Relaxed structures: ZrCo6Ge4Si2

In ZrCo6Ge4Si2, every Ge atom was replaced by Sn, Pt or Pb. Each began in the structure of ZrCo6Ge4Si2, and the atoms and the lattice relaxed within its symmetry.

ZrCo6Ge4Si2 (P-6m2), relaxed in PBEsol (VASP):
{"group": "P-6m2", "cell": {"a": 4.948, "c": 7.602}, "sites": [["Co", "6n", 0.0001, 0.5001, 0.2495], ["Ge", "1c", "1/3", "2/3", 0], ["Ge", "1f", "2/3", "1/3", 0.5], ["Ge", "2g", 0, 0, 0.3411], ["Si", "1d", "1/3", "2/3", 0.5], ["Si", "1e", "2/3", "1/3", 0], ["Zr", "1a", 0, 0, 0]]}

ZrCo6Sn4Si2 (P-6m2), held on the lattice of ZrCo6Ge4Si2, relaxed in PBEsol (VASP):
{"group": "P-6m2", "cell": {"a": 4.948, "c": 7.602}, "sites": [["Co", "6n", 0.5005, 0.001, 0.2461], ["Si", "1d", "1/3", "2/3", 0.5], ["Si", "1e", "2/3", "1/3", 0], ["Sn", "1c", "1/3", "2/3", 0], ["Sn", "1f", "2/3", "1/3", 0.5], ["Sn", "2g", 0, 0, 0.3348], ["Zr", "1a", 0, 0, 0]]}
